Crystal record: TaWO3 (Cm)

This crystal was modelled from TaNbO3 (Cm; itself made from Nb2O3 by substitution) by replacing Nb by W.

How was it computed?
Structure relaxed by PBEsol in the program VASP. Relaxed separately: the machine-learned potential PET-MAD-S 1.6.

Computing times, on virtual CPUs of a shared server
Method | k-points | One run
PBEsol (VASP) | 12×12×5 | 2.8 min on 4 CPUs
revTPSS (VASP) | 12×12×5 | 2.4 min on 12 CPUs
PET-MAD-S 1.6 | n/a | under 1 s on 1 CPU
One run is the wall time to compute the 10-atom cell from scratch, at fixed geometry with those k-points, plus any analysis of its bands, orbitals and charges, which differs between methods.

The density of states is a broadened average over interpolated bands, and can be 20% or more from the value at the Fermi level itself.

What does the calculation predict?
Method | Formation energy (eV/atom) | Volume per atom (Å³) | Bulk modulus (GPa) | Density of states within 0.4 eV of E_F (states/eV per atom)
PBEsol | −1.943 | 11.07 | n/a | 0.31
PET-MAD-S 1.6 | n/a | 11.14 | 221 | n/a

It has no band gap in PBEsol, and the states at the Fermi level are mainly W d and Ta d.

What is known of its stability?
At 0 K, PET-MAD-S 1.6 finds it unstable, with imaginary vibration in a supercell of 80 atoms (down to 164i cm⁻¹).

Where are the atoms?
The crystal is monoclinic (Cm). Its primitive cell in POSCAR format:
TaWO3
1.0
0 -2.7795 0
-5.9064 1.3897 0.1077
3.0079 0 -6.7969
O W Ta
6 2 2
Direct
0.8635 0.727 0.4496
0.1377 0.2755 0.5548
0.8132 0.6265 0.8462
0.1856 0.3713 0.1524
0.5241 0.0482 0.7884
0.4741 0.9483 0.2001
0.8398 0.6795 0.159
0.3375 0.675 0.6412
0.1617 0.3234 0.8478
0.6627 0.3254 0.3606